Computed properties of BaMgBiH (P4/nmm)

The starting structure is a calculated one, made by putting other elements into a structure from the Materials Project or the Crystallography Open Database and relaxing it with the learned potential PET-OMat.

r2SCAN: meta-GGA DFT (our DFT code), gave the structure
HSE06: hybrid DFT (our DFT code), relaxed for itself
PBEsol: plane-wave DFT (our DFT code), relaxed for itself
SevenNet-l3i5: machine-learned potential, relaxed for itself

Computing times, on virtual CPUs of a shared AMD EPYC server
Method | k-points | One run
r2SCAN (our DFT code) | 9×9×5 | 66 s on 1 CPU
r2SCAN (VASP) | 9×9×5 | not given
PBEsol (our DFT code) | 9×9×5 | 42 s on 1 CPU
rSCAN (VASP) | 9×9×5 | not given
DD-r2SCANH (VASP) | 5×5×3 | not given
HSE06 (our DFT code) | 9×9×5 | 41 s on 8 CPUs
SevenNet-l3i5 | n/a | under 1 s on 1 CPU
One run is the wall time to compute the 8-atom cell from scratch, at fixed geometry with those k-points, plus any analysis of its bands, orbitals and charges, which differs between methods. One run of DD-r2SCANH (VASP) leaves out the run for its permittivity.

Spin-orbit coupling is left out of the properties listed below, though the crystal holds Bi.

Band gap (eV): r2SCAN gives 1.09, HSE06 gives 1.20, PBEsol gives 0.46
Formation energy (eV/atom): r2SCAN gives −0.787, HSE06 gives −0.752, PBEsol gives −0.674, SevenNet-l3i5 gives −0.633
Volume per atom (Å³): r2SCAN gives 26.73, HSE06 gives 26.58, PBEsol gives 25.34, SevenNet-l3i5 gives 27.61
Bulk modulus (GPa): HSE06 gives 31, PBEsol gives 33, SevenNet-l3i5 gives 31
Harmonic-mean electron mass (m_e): r2SCAN gives 0.340, HSE06 gives 0.322, PBEsol gives 0.312
Harmonic-mean hole mass (m_e): r2SCAN gives 0.30, HSE06 gives 0.27, PBEsol gives 0.22

In r2SCAN the gap is indirect; the valence edge is mainly Bi p. The hybrid DD-r2SCANH in the program VASP disagrees on the band gap, giving 1.56 eV.

At 0 K, r2SCAN finds no imaginary vibration at the zone centre.

The crystal is tetragonal, P4/nmm (No. 129, origin choice 1), with a = 4.722 Å, c = 9.593 Å. Its sites are H 2b (0, 0, 1/2); Mg 2a (0, 0, 0); Ba 2c (1/2, 0, 0.365); Bi 2c (0, 1/2, 0.187). Ba has 4 H at 2.69 Å.